Relaxed structures from a DFT study of Sn on Y's site in Y2O3 (Ia-3)

They can include metastable forms and reference structures, such as a clean host or a free molecule. Learned potentials proposed many of the starting structures, and made any amorphous part.

A periodic cell (O96SnY63, charge +1), relaxed in r2SCAN:
160
Lattice="-10.6087 -10.6087 0 -10.6087 0 -10.6087 0 -10.6087 -10.6087" pbc="T T T"
O -12.004 -11.922 -20.313
O -14.861 -14.409 -19.845
O -17.295 -16.958 -19.721
Y -13.599 -15.906 -18.567
Y -12.892 -10.626 -18.572
Y -15.916 -13.261 -18.221
Y -10.58 -7.96 -18.223
O -17.294 -14.866 -17.402
O -14.524 -11.648 -17.42
O -9.225 -9.569 -17.395
O -16.958 -19.722 -17.295
O -14.866 -17.402 -17.293
O -11.652 -12.108 -17.327
O -19.722 -17.295 -16.958
O -14.422 -14.534 -16.961
O -12.105 -9.236 -17.002
Y -13.26 -18.222 -15.916
Y -15.911 -15.912 -15.911
Y -18.567 -13.599 -15.906
Y -13.263 -12.921 -15.918
Y -10.607 -10.611 -15.912
Y -7.954 -8.302 -15.902
O -14.408 -19.846 -14.861
O -17.402 -17.294 -14.866
O -12.107 -14.541 -14.871
O -9.122 -11.989 -14.872
O -14.418 -9.235 -14.872
O -11.648 -17.42 -14.524
O -16.962 -14.423 -14.533
O -14.872 -12.107 -14.541
O -9.572 -9.121 -14.536
O -11.651 -6.801 -14.539
O -14.534 -16.962 -14.422
O -19.846 -14.861 -14.408
O -9.235 -14.873 -14.417
O -11.989 -11.655 -14.434
O -6.678 -9.566 -14.416
Y -15.906 -18.568 -13.599
Y -10.613 -13.263 -13.603
Y -18.222 -15.916 -13.26
Y -12.921 -15.919 -13.262
Y -13.604 -10.613 -13.263
Y -8.303 -10.609 -13.259
Y -2.994 -10.637 -13.257
Y -12.916 -5.314 -13.263
Y -10.626 -18.572 -12.891
Y -15.919 -13.263 -12.921
Y -5.314 -13.263 -12.915
Y -10.608 -7.958 -12.914
O -9.235 -17.003 -12.105
O -14.541 -14.872 -12.107
O -17.327 -11.653 -12.107
O -6.681 -11.645 -12.097
O -11.989 -9.567 -12.103
O -9.229 -6.345 -12.094
O -11.922 -20.314 -12.004
O -11.654 -14.435 -11.988
O -9.567 -12.104 -11.988
O -14.872 -9.123 -11.988
O -4.215 -9.112 -11.982
O -6.344 -6.8 -11.982
O -11.649 -3.822 -11.991
O -20.314 -12.004 -11.921
O -12.108 -17.327 -11.652
O -6.801 -14.539 -11.651
O -14.435 -11.989 -11.654
O -17.42 -14.525 -11.647
O -3.822 -11.992 -11.649
O -9.114 -9.229 -11.65
O -12.097 -6.681 -11.645
Y -7.96 -18.223 -10.58
Y -10.611 -15.913 -10.607
Y -13.263 -13.604 -10.612
Y -18.572 -12.892 -10.626
Y -7.958 -12.914 -10.608
Y -15.913 -10.607 -10.611
Y -10.609 -10.609 -10.608
Y -5.304 -10.61 -10.606
Y -13.259 -8.303 -10.608
Y -2.645 -8.326 -10.591
Y -7.954 -7.614 -10.604
Y -10.606 -5.304 -10.61
Y -5.304 -5.304 -10.608
Y -13.257 -2.994 -10.637
O -9.12 -14.536 -9.571
O -12.103 -11.989 -9.567
O -17.395 -9.226 -9.568
O -6.782 -9.229 -9.562
O -14.416 -6.678 -9.566
O -3.797 -6.693 -9.569
O -9.11 -3.89 -9.565
O -0.904 -9.213 -9.295
O -9.568 -17.395 -9.225
O -14.873 -14.418 -9.234
O -17.003 -12.106 -9.235
O -6.345 -12.095 -9.229
O -11.65 -9.114 -9.228
O -9.563 -6.782 -9.228
O -9.295 -0.904 -9.213
O -11.988 -14.872 -9.122
O -9.229 -11.65 -9.114
O -14.536 -9.572 -9.12
O -3.89 -9.565 -9.109
O -6.676 -6.346 -9.11
O -11.982 -4.215 -9.111
Y -10.609 -13.26 -8.303
Y -15.902 -7.955 -8.301
Y -5.298 -7.955 -8.296
Y -10.591 -2.645 -8.325
Y -8.302 -15.903 -7.954
Y -18.223 -10.58 -7.959
Y -12.914 -10.608 -7.957
Y -7.613 -10.605 -7.954
Y -8.296 -5.299 -7.954
Y -2.995 -5.302 -7.957
Y -10.604 -7.954 -7.613
Y -5.311 -2.65 -7.618
O -14.539 -11.652 -6.8
O -9.228 -9.563 -6.782
O -1.371 -6.357 -6.809
O -11.982 -6.344 -6.799
O -6.683 -4.255 -6.794
O -9.566 -14.417 -6.678
O -11.645 -12.097 -6.681
O -6.346 -9.111 -6.676
O -4.255 -6.795 -6.683
O -9.569 -3.798 -6.692
O -3.815 -3.924 -6.351
O -6.809 -1.372 -6.356
O -6.8 -11.983 -6.344
O -12.095 -9.229 -6.344
O -9.11 -6.676 -6.345
Y -13.263 -12.916 -5.314
Y -10.61 -10.607 -5.304
Y -5.304 -10.609 -5.304
Y -7.954 -8.296 -5.298
Y -2.65 -7.618 -5.311
Y -10.608 -5.304 -5.304
Y -5.306 -5.306 -5.305
Y 0.001 -5.305 -5.304
Y -7.957 -2.996 -5.301
Y -5.304 0 -5.304
O -6.795 -6.683 -4.255
O -1.495 -3.922 -4.259
O -9.112 -11.982 -4.214
O -9.565 -9.11 -3.89
O -6.351 -3.815 -3.923
O -4.259 -1.495 -3.922
O -11.992 -11.649 -3.821
O -6.693 -9.57 -3.797
O -3.923 -6.351 -3.815
Y -10.637 -13.258 -2.994
Y -5.301 -7.957 -2.995
Y -8.325 -10.591 -2.644
Y -7.618 -5.311 -2.649
O -3.922 -4.26 -1.495
O -6.356 -6.809 -1.371
O -9.213 -9.296 -0.903
Y -5.304 -5.304 0.001
Sn 0.001 0 0.001

A periodic cell (O96SnY63, charge -1), relaxed in r2SCAN:
160
Lattice="-10.6087 -10.6087 0 -10.6087 0 -10.6087 0 -10.6087 -10.6087" pbc="T T T"
Sn -21.203 -21.198 -21.201
O -12.193 -12.043 -20.06
O -14.876 -14.427 -19.837
O -17.284 -16.949 -19.72
Y -13.611 -15.917 -18.564
Y -12.936 -10.588 -18.559
Y -15.907 -13.26 -18.22
Y -10.621 -7.951 -18.216
O -17.287 -14.871 -17.407
O -14.541 -11.651 -17.393
O -9.228 -9.56 -17.41
O -16.949 -19.721 -17.283
O -14.871 -17.407 -17.287
O -11.648 -12.098 -17.261
O -14.416 -14.533 -16.951
O -19.721 -17.284 -16.949
O -12.094 -9.227 -16.911
Y -13.26 -18.22 -15.907
Y -15.913 -15.912 -15.912
Y -18.565 -13.611 -15.917
Y -13.257 -12.91 -15.909
Y -10.606 -10.609 -15.914
Y -7.955 -8.298 -15.917
O -14.426 -19.837 -14.875
O -17.407 -17.287 -14.871
O -12.099 -14.53 -14.869
O -9.107 -11.989 -14.869
O -14.424 -9.227 -14.869
O -11.651 -17.394 -14.54
O -16.951 -14.416 -14.532
O -14.869 -12.099 -14.53
O -9.558 -9.112 -14.533
O -11.653 -6.797 -14.532
O -14.533 -16.952 -14.416
O -19.837 -14.876 -14.426
O -9.227 -14.869 -14.424
O -11.984 -11.649 -14.405
O -6.685 -9.566 -14.42
Y -15.917 -18.565 -13.61
Y -10.605 -13.261 -13.608
Y -18.22 -15.907 -13.26
Y -12.91 -15.909 -13.257
Y -13.608 -10.605 -13.26
Y -8.3 -10.61 -13.262
Y -2.996 -10.599 -13.262
Y -12.922 -5.301 -13.263
Y -10.587 -18.559 -12.936
Y -15.909 -13.257 -12.909
Y -5.301 -13.264 -12.921
Y -10.61 -7.959 -12.92
O -12.041 -20.062 -12.19
O -9.227 -16.911 -12.094
O -14.53 -14.869 -12.099
O -6.688 -11.662 -12.109
O -17.261 -11.647 -12.098
O -11.987 -9.566 -12.102
O -9.232 -6.353 -12.113
O -11.649 -14.406 -11.984
O -20.059 -12.193 -12.044
O -9.566 -12.102 -11.987
O -14.869 -9.107 -11.988
O -4.3 -9.127 -11.994
O -6.349 -6.796 -11.991
O -11.658 -3.81 -11.99
O -17.394 -14.54 -11.65
O -6.797 -14.533 -11.653
O -3.81 -11.99 -11.658
O -9.118 -9.234 -11.654
O -12.109 -6.688 -11.662
O -12.098 -17.262 -11.647
O -14.406 -11.984 -11.648
Y -7.951 -18.216 -10.621
Y -10.609 -15.914 -10.605
Y -13.26 -13.608 -10.605
Y -18.56 -12.936 -10.587
Y -7.959 -12.92 -10.61
Y -15.914 -10.606 -10.609
Y -10.61 -10.61 -10.61
Y -5.308 -10.613 -10.612
Y -13.262 -8.3 -10.61
Y -2.663 -8.281 -10.626
Y -7.96 -7.612 -10.616
Y -10.613 -5.309 -10.613
Y -5.307 -5.304 -10.609
Y -13.262 -2.997 -10.599
O -9.112 -14.533 -9.558
O -12.102 -11.987 -9.566
O -17.41 -9.228 -9.559
O -6.816 -9.235 -9.572
O -14.421 -6.685 -9.566
O -3.83 -6.678 -9.568
O -9.121 -3.967 -9.577
O -9.56 -17.41 -9.228
O -14.869 -14.424 -9.227
O -16.911 -12.094 -9.227
O -6.352 -12.113 -9.232
O -11.654 -9.119 -9.233
O -9.572 -6.817 -9.235
O -11.989 -14.869 -9.107
O -9.234 -11.654 -9.118
O -14.533 -9.559 -9.112
O -3.966 -9.577 -9.12
O -1.194 -8.992 -9.148
O -6.691 -6.352 -9.12
O -11.995 -4.301 -9.127
O -9.147 -1.197 -8.988
Y -10.61 -13.262 -8.3
Y -15.917 -7.955 -8.298
Y -5.312 -7.964 -8.309
Y -10.627 -2.663 -8.281
Y -8.298 -15.917 -7.955
Y -18.216 -10.622 -7.951
Y -12.92 -10.61 -7.959
Y -7.612 -10.615 -7.96
Y -8.31 -5.312 -7.964
Y -2.999 -5.314 -7.958
Y -10.616 -7.96 -7.612
Y -5.301 -2.655 -7.608
O -14.532 -11.653 -6.796
O -9.236 -9.572 -6.816
O -11.992 -6.349 -6.796
O -1.382 -6.338 -6.786
O -6.686 -4.268 -6.804
O -9.566 -14.421 -6.685
O -11.662 -12.109 -6.687
O -6.352 -9.121 -6.691
O -4.269 -6.805 -6.686
O -9.569 -3.83 -6.678
O -12.113 -9.232 -6.352
O -9.121 -6.691 -6.352
O -6.796 -11.992 -6.349
O -3.811 -3.933 -6.347
O -6.785 -1.383 -6.338
Y -13.263 -12.922 -5.301
Y -10.613 -10.612 -5.308
Y -5.305 -10.609 -5.306
Y -7.964 -8.31 -5.311
Y -2.655 -7.608 -5.3
Y -10.609 -5.307 -5.304
Y -5.307 -5.307 -5.307
Y 0 -5.304 -5.303
Y -7.959 -2.999 -5.314
Y -5.303 0 -5.303
O -9.126 -11.994 -4.301
O -6.805 -6.686 -4.268
O -1.496 -3.932 -4.265
O -9.577 -9.121 -3.966
O -6.347 -3.811 -3.933
O -4.265 -1.496 -3.931
O -11.99 -11.658 -3.809
O -6.678 -9.569 -3.83
O -3.933 -6.348 -3.811
Y -10.599 -13.262 -2.997
Y -5.314 -7.959 -2.999
Y -8.282 -10.627 -2.663
Y -7.608 -5.301 -2.655
O -3.932 -4.265 -1.496
O -6.338 -6.786 -1.382
O -8.991 -9.148 -1.194
Y -5.304 -5.303 0

A periodic cell (O96SnY63, charge -3), relaxed in r2SCAN:
160
Lattice="-10.6087 -10.6087 0 -10.6087 0 -10.6087 0 -10.6087 -10.6087" pbc="T T T"
O -12.306 -12.109 -19.909
O -14.879 -14.425 -19.84
O -17.265 -16.934 -19.707
Y -13.604 -15.9 -18.588
Y -12.935 -10.539 -18.554
Y -15.892 -13.257 -18.231
Y -10.628 -7.948 -18.225
O -17.281 -14.865 -17.396
O -14.536 -11.641 -17.382
O -9.219 -9.549 -17.395
O -16.934 -19.708 -17.264
O -14.865 -17.398 -17.28
O -11.63 -12.103 -17.215
O -14.407 -14.526 -16.952
O -19.708 -17.265 -16.932
O -12.073 -9.229 -16.849
Y -13.257 -18.233 -15.891
Y -15.904 -15.905 -15.903
Y -18.589 -13.604 -15.899
Y -13.252 -12.902 -15.909
Y -10.594 -10.611 -15.915
Y -7.949 -8.291 -15.913
Y -10.606 -5.287 -15.892
O -14.425 -19.842 -14.879
O -17.397 -17.281 -14.864
O -12.099 -14.528 -14.868
O -9.102 -12.001 -14.864
O -14.43 -9.23 -14.869
O -11.641 -17.383 -14.536
O -16.953 -14.408 -14.525
O -14.868 -12.099 -14.527
O -9.55 -9.113 -14.53
O -11.653 -6.806 -14.531
O -14.526 -16.954 -14.407
O -19.841 -14.879 -14.422
O -9.23 -14.871 -14.43
O -11.98 -11.65 -14.391
O -6.688 -9.572 -14.413
Y -15.9 -18.589 -13.603
Y -10.608 -13.266 -13.608
Y -18.232 -15.893 -13.256
Y -12.901 -15.91 -13.251
Y -13.609 -10.608 -13.265
Y -8.308 -10.617 -13.265
Y -12.925 -5.329 -13.267
Y -2.945 -10.701 -13.196
Y -10.539 -18.554 -12.935
Y -15.91 -13.253 -12.9
Y -5.329 -13.269 -12.924
Y -10.613 -7.973 -12.925
O -12.11 -19.908 -12.308
O -9.228 -16.851 -12.072
O -14.528 -14.869 -12.098
O -19.912 -12.303 -12.105
O -6.735 -11.673 -12.113
O -17.217 -11.631 -12.102
O -11.988 -9.584 -12.107
O -9.225 -6.387 -12.126
O -11.65 -14.393 -11.98
O -9.584 -12.108 -11.987
O -4.331 -9.161 -11.986
O -14.865 -9.102 -11.999
O -6.347 -6.798 -11.991
O -11.628 -3.954 -12.027
O -6.805 -14.533 -11.652
O -9.124 -9.248 -11.656
O -12.114 -6.735 -11.672
O -12.102 -17.216 -11.63
O -17.383 -14.537 -11.64
O -14.393 -11.981 -11.649
O -3.954 -12.029 -11.628
Y -13.197 -2.946 -10.699
Y -7.948 -18.227 -10.627
Y -10.611 -15.916 -10.592
Y -5.287 -15.894 -10.606
Y -13.265 -13.61 -10.607
Y -7.972 -12.926 -10.611
Y -15.916 -10.594 -10.61
Y -10.616 -10.617 -10.615
Y -5.338 -10.622 -10.614
Y -13.266 -8.309 -10.616
Y -2.672 -8.253 -10.638
Y -7.963 -7.623 -10.624
Y -10.615 -5.338 -10.62
Y -5.318 -5.303 -10.613
Y -18.554 -12.935 -10.538
O -12.108 -11.989 -9.582
O -6.851 -9.241 -9.567
O -14.414 -6.688 -9.57
O -3.864 -6.674 -9.581
O -9.115 -4.023 -9.604
O -9.112 -14.531 -9.548
O -17.396 -9.219 -9.548
O -9.549 -17.396 -9.218
O -14.871 -14.431 -9.23
O -16.851 -12.074 -9.228
O -6.386 -12.127 -9.224
O -11.657 -9.124 -9.246
O -9.568 -6.852 -9.24
O -11.987 -4.331 -9.16
O -12 -14.865 -9.101
O -9.247 -11.658 -9.123
O -14.531 -9.551 -9.112
O -4.023 -9.606 -9.115
O -6.701 -6.358 -9.128
O -1.389 -8.799 -9.024
O -9.028 -1.386 -8.803
Y -10.616 -13.267 -8.307
Y -5.325 -7.977 -8.321
Y -15.914 -7.95 -8.29
Y -10.638 -2.673 -8.252
Y -12.925 -10.613 -7.971
Y -7.622 -10.625 -7.962
Y -8.321 -5.326 -7.975
Y -3.003 -5.337 -7.968
Y -8.291 -15.914 -7.948
Y -18.227 -10.629 -7.947
Y -10.625 -7.963 -7.622
Y -5.299 -2.652 -7.611
O -9.241 -9.568 -6.851
O -14.532 -11.654 -6.804
O -11.992 -6.347 -6.797
O -1.386 -6.32 -6.765
O -6.695 -4.273 -6.821
O -9.571 -14.414 -6.686
O -11.672 -12.114 -6.734
O -6.358 -9.129 -6.7
O -4.272 -6.823 -6.695
O -9.581 -3.864 -6.672
O -12.127 -9.226 -6.385
O -9.129 -6.701 -6.357
O -3.826 -3.955 -6.363
O -6.797 -11.992 -6.345
O -6.767 -1.387 -6.32
Y -13.269 -12.926 -5.328
Y -15.894 -10.607 -5.286
Y -10.621 -10.615 -5.337
Y -5.302 -10.613 -5.317
Y -7.976 -8.322 -5.324
Y -2.651 -7.612 -5.298
Y -10.613 -5.318 -5.302
Y -5.321 -5.322 -5.321
Y -7.968 -3.003 -5.335
O -9.16 -11.988 -4.328
O -6.822 -6.696 -4.272
O -1.527 -3.933 -4.268
O -12.028 -11.629 -3.953
O -9.604 -9.116 -4.022
O -6.363 -3.827 -3.953
O -6.673 -9.581 -3.863
O -4.27 -1.528 -3.933
O -3.954 -6.364 -3.825
Y -5.336 -7.968 -3.002
Y -10.701 -13.196 -2.943
Y -8.252 -10.638 -2.672
Y -7.611 -5.3 -2.65
O -3.933 -4.27 -1.526
O -8.802 -9.027 -1.386
O -6.321 -6.767 -1.385
Sn -0.425 -0.425 -0.423

A periodic cell (O96SnY63, charge -2, atomic moments summing to 0.6 μB), relaxed in r2SCAN:
160
Lattice="-10.6087 -10.6087 0 -10.6087 0 -10.6087 0 -10.6087 -10.6087" pbc="T T T"
O -12.271 -12.094 -19.94
O -14.873 -14.425 -19.845
O -17.277 -16.948 -19.714
Y -13.603 -15.908 -18.578
Y -12.937 -10.562 -18.546
Y -15.895 -13.257 -18.226
Y -10.628 -7.965 -18.238
O -17.283 -14.868 -17.403
O -14.541 -11.646 -17.38
O -9.227 -9.557 -17.401
O -16.948 -19.715 -17.277
O -14.868 -17.404 -17.283
O -11.631 -12.104 -17.221
O -14.41 -14.531 -16.954
O -19.715 -17.277 -16.947
O -12.082 -9.225 -16.881
Y -13.257 -18.226 -15.895
Y -15.906 -15.906 -15.905
Y -18.579 -13.603 -15.907
Y -13.254 -12.907 -15.905
Y -10.599 -10.607 -15.911
Y -5.299 -10.607 -15.907
Y -7.958 -8.297 -15.917
Y -10.607 -5.299 -15.907
O -14.425 -19.845 -14.872
O -17.404 -17.283 -14.867
O -12.096 -14.527 -14.867
O -9.102 -11.993 -14.861
O -14.425 -9.227 -14.869
O -11.646 -17.381 -14.54
O -16.954 -14.41 -14.531
O -14.867 -12.096 -14.526
O -9.554 -9.11 -14.527
O -11.652 -6.799 -14.532
O -14.531 -16.955 -14.41
O -19.845 -14.873 -14.424
O -9.227 -14.87 -14.425
O -11.98 -11.646 -14.394
O -6.686 -9.567 -14.419
Y -15.908 -18.579 -13.602
Y -10.607 -13.261 -13.604
Y -18.226 -15.896 -13.257
Y -12.907 -15.905 -13.254
Y -13.605 -10.607 -13.26
Y -8.301 -10.61 -13.261
Y -12.917 -5.314 -13.261
Y -2.973 -10.645 -13.228
Y -10.562 -18.546 -12.937
Y -15.906 -13.254 -12.906
Y -5.314 -13.261 -12.916
Y -10.61 -7.963 -12.92
O -12.095 -19.939 -12.272
O -9.225 -16.882 -12.081
O -14.527 -14.867 -12.096
O -19.941 -12.271 -12.093
O -6.71 -11.663 -12.108
O -17.222 -11.631 -12.103
O -11.986 -9.572 -12.101
O -9.225 -6.369 -12.117
O -11.647 -14.395 -11.98
O -9.572 -12.102 -11.985
O -14.862 -9.102 -11.992
O -4.32 -9.144 -11.986
O -6.347 -6.795 -11.992
O -11.637 -3.885 -12.008
O -6.799 -14.533 -11.652
O -9.12 -9.238 -11.653
O -12.108 -6.71 -11.663
O -12.104 -17.221 -11.631
O -17.381 -14.541 -11.646
O -14.395 -11.98 -11.646
O -3.885 -12.008 -11.637
Y -7.965 -18.239 -10.627
Y -10.607 -15.912 -10.598
Y -13.261 -13.605 -10.606
Y -18.546 -12.937 -10.561
Y -7.963 -12.921 -10.609
Y -15.912 -10.599 -10.607
Y -10.611 -10.611 -10.611
Y -5.319 -10.615 -10.608
Y -13.262 -8.301 -10.61
Y -2.666 -8.262 -10.627
Y -7.958 -7.618 -10.616
Y -15.908 -5.299 -10.606
Y -10.609 -5.319 -10.614
Y -5.309 -5.304 -10.611
Y -13.228 -2.973 -10.644
O -9.11 -14.527 -9.553
O -12.102 -11.986 -9.571
O -17.402 -9.226 -9.557
O -6.833 -9.237 -9.566
O -14.419 -6.686 -9.566
O -3.844 -6.672 -9.568
O -9.109 -3.997 -9.585
O -9.557 -17.402 -9.226
O -14.87 -14.426 -9.227
O -16.882 -12.082 -9.225
O -6.368 -12.118 -9.225
O -11.654 -9.12 -9.237
O -9.566 -6.833 -9.236
O -11.993 -14.862 -9.101
O -9.237 -11.654 -9.119
O -14.527 -9.554 -9.11
O -3.997 -9.585 -9.108
O -1.274 -8.941 -9.117
O -6.693 -6.353 -9.123
O -11.986 -4.319 -9.144
O -9.119 -1.273 -8.942
Y -10.61 -13.262 -8.3
Y -15.918 -7.958 -8.297
Y -5.318 -7.967 -8.31
Y -10.628 -2.667 -8.261
Y -8.297 -15.918 -7.957
Y -18.239 -10.628 -7.964
Y -12.921 -10.61 -7.962
Y -7.618 -10.616 -7.958
Y -8.311 -5.318 -7.966
Y -2.999 -5.322 -7.961
Y -10.616 -7.958 -7.617
Y -5.3 -2.649 -7.61
O -14.533 -11.653 -6.799
O -9.237 -9.566 -6.832
O -11.992 -6.347 -6.795
O -1.382 -6.336 -6.783
O -6.686 -4.269 -6.809
O -9.566 -14.419 -6.685
O -11.663 -12.108 -6.71
O -6.353 -9.123 -6.692
O -4.269 -6.81 -6.686
O -9.568 -3.844 -6.672
O -12.118 -9.225 -6.368
O -9.124 -6.693 -6.352
O -3.816 -3.939 -6.353
O -6.795 -11.992 -6.347
O -6.784 -1.383 -6.336
Y -13.261 -12.917 -5.313
Y -10.615 -10.609 -5.318
Y -5.304 -10.612 -5.308
Y -7.966 -8.311 -5.317
Y -2.649 -7.61 -5.299
Y -10.612 -5.309 -5.303
Y -5.312 -5.312 -5.311
Y -7.961 -2.999 -5.321
O -9.144 -11.986 -4.319
O -6.81 -6.686 -4.269
O -1.512 -3.932 -4.268
O -9.585 -9.109 -3.997
O -12.008 -11.637 -3.885
O -6.353 -3.816 -3.939
O -4.269 -1.512 -3.932
O -6.672 -9.568 -3.843
O -3.939 -6.353 -3.816
Y -10.645 -13.228 -2.973
Y -5.321 -7.961 -2.998
Y -8.262 -10.628 -2.666
Y -7.61 -5.3 -2.649
O -3.932 -4.269 -1.511
O -6.337 -6.784 -1.382
O -8.942 -9.118 -1.273
Sn -0.281 -0.282 -0.281

A periodic cell (O96SnY63, atomic moments summing to 0.8 μB), relaxed in r2SCAN:
160
Lattice="-10.6087 -10.6087 0 -10.6087 0 -10.6087 0 -10.6087 -10.6087" pbc="T T T"
O -12.103 -11.982 -20.181
O -14.869 -14.418 -19.842
O -17.289 -16.954 -19.721
Y -13.605 -15.911 -18.566
Y -12.913 -10.608 -18.566
Y -15.912 -13.26 -18.221
Y -10.6 -7.956 -18.22
O -17.29 -14.868 -17.404
O -14.534 -11.651 -17.407
O -9.228 -9.563 -17.4
O -16.954 -19.721 -17.289
O -14.868 -17.404 -17.29
O -11.651 -12.101 -17.292
O -19.721 -17.288 -16.954
O -14.419 -14.534 -16.957
O -12.099 -9.229 -16.959
Y -13.26 -18.22 -15.912
Y -15.912 -15.912 -15.912
Y -18.566 -13.605 -15.911
Y -13.26 -12.915 -15.913
Y -10.608 -10.608 -15.912
Y -7.954 -8.3 -15.91
O -14.418 -19.842 -14.869
O -17.404 -17.29 -14.868
O -12.102 -14.535 -14.87
O -9.116 -11.987 -14.869
O -14.42 -9.231 -14.87
O -11.651 -17.407 -14.534
O -16.957 -14.419 -14.534
O -14.87 -12.102 -14.535
O -9.565 -9.115 -14.534
O -11.652 -6.799 -14.536
O -14.534 -16.957 -14.419
O -19.842 -14.868 -14.418
O -9.231 -14.87 -14.42
O -11.986 -11.652 -14.42
O -6.681 -9.566 -14.419
Y -15.911 -18.566 -13.605
Y -10.609 -13.261 -13.606
Y -18.22 -15.912 -13.26
Y -12.915 -15.913 -13.26
Y -13.606 -10.609 -13.261
Y -8.302 -10.609 -13.261
Y -2.998 -10.618 -13.262
Y -12.918 -5.308 -13.263
Y -10.608 -18.566 -12.913
Y -15.913 -13.26 -12.915
Y -5.308 -13.263 -12.918
Y -10.609 -7.957 -12.916
O -11.982 -20.181 -12.103
O -9.23 -16.959 -12.099
O -14.535 -14.87 -12.102
O -17.292 -11.651 -12.102
O -6.683 -11.653 -12.102
O -11.987 -9.566 -12.102
O -9.231 -6.348 -12.102
O -11.652 -14.42 -11.986
O -20.181 -12.103 -11.982
O -9.566 -12.102 -11.987
O -14.869 -9.115 -11.987
O -4.259 -9.119 -11.988
O -6.347 -6.798 -11.987
O -11.654 -3.817 -11.99
O -12.102 -17.292 -11.651
O -17.407 -14.534 -11.651
O -6.799 -14.536 -11.652
O -14.42 -11.986 -11.652
O -3.817 -11.99 -11.655
O -9.116 -9.231 -11.652
O -12.102 -6.683 -11.653
Y -7.956 -18.22 -10.6
Y -10.609 -15.912 -10.608
Y -13.261 -13.606 -10.609
Y -18.566 -12.914 -10.609
Y -7.957 -12.916 -10.609
Y -15.912 -10.608 -10.609
Y -10.609 -10.609 -10.609
Y -5.305 -10.609 -10.609
Y -13.261 -8.302 -10.609
Y -2.651 -8.304 -10.609
Y -7.956 -7.611 -10.609
Y -10.609 -5.305 -10.609
Y -5.304 -5.304 -10.609
Y -13.261 -2.998 -10.618
O -9.115 -14.534 -9.565
O -12.102 -11.987 -9.566
O -17.4 -9.228 -9.563
O -6.798 -9.231 -9.566
O -14.419 -6.681 -9.566
O -3.811 -6.683 -9.567
O -9.116 -3.925 -9.566
O -9.563 -17.401 -9.228
O -14.87 -14.42 -9.231
O -16.959 -12.099 -9.23
O -6.348 -12.102 -9.231
O -11.652 -9.116 -9.231
O -1.036 -9.115 -9.236
O -9.566 -6.798 -9.231
O -11.987 -14.869 -9.116
O -9.231 -11.652 -9.116
O -14.534 -9.565 -9.115
O -3.925 -9.566 -9.116
O -6.683 -6.348 -9.116
O -11.988 -4.259 -9.119
O -9.236 -1.037 -9.115
Y -10.609 -13.261 -8.302
Y -15.91 -7.954 -8.3
Y -5.304 -7.957 -8.303
Y -10.609 -2.652 -8.304
Y -8.3 -15.91 -7.954
Y -18.22 -10.6 -7.956
Y -12.916 -10.609 -7.957
Y -7.611 -10.609 -7.957
Y -8.303 -5.304 -7.957
Y -2.997 -5.305 -7.958
Y -10.609 -7.956 -7.611
Y -5.306 -2.651 -7.612
O -14.536 -11.652 -6.799
O -9.231 -9.566 -6.798
O -11.987 -6.347 -6.798
O -1.376 -6.349 -6.799
O -6.684 -4.261 -6.799
O -9.566 -14.418 -6.681
O -11.653 -12.102 -6.683
O -6.348 -9.116 -6.683
O -4.261 -6.798 -6.684
O -9.567 -3.811 -6.684
O -3.814 -3.928 -6.35
O -6.798 -11.987 -6.347
O -12.102 -9.231 -6.348
O -9.116 -6.682 -6.348
O -6.799 -1.376 -6.349
Y -13.263 -12.918 -5.308
Y -10.609 -10.609 -5.305
Y -5.304 -10.609 -5.305
Y -7.957 -8.303 -5.304
Y -2.651 -7.612 -5.306
Y -10.609 -5.304 -5.304
Y -5.306 -5.306 -5.306
Y 0 -5.304 -5.304
Y -7.958 -2.997 -5.306
Y -5.304 0 -5.304
O -9.119 -11.988 -4.259
O -6.799 -6.683 -4.261
O -1.497 -3.929 -4.264
O -9.567 -9.116 -3.926
O -6.35 -3.813 -3.928
O -4.264 -1.497 -3.929
O -11.99 -11.655 -3.817
O -6.684 -9.566 -3.811
O -3.928 -6.35 -3.813
Y -10.618 -13.262 -2.998
Y -5.306 -7.957 -2.997
Y -8.304 -10.609 -2.652
Y -7.612 -5.306 -2.651
O -3.929 -4.264 -1.497
O -6.349 -6.799 -1.376
O -9.115 -9.236 -1.037
Y -5.304 -5.304 0
Sn 0 0 0
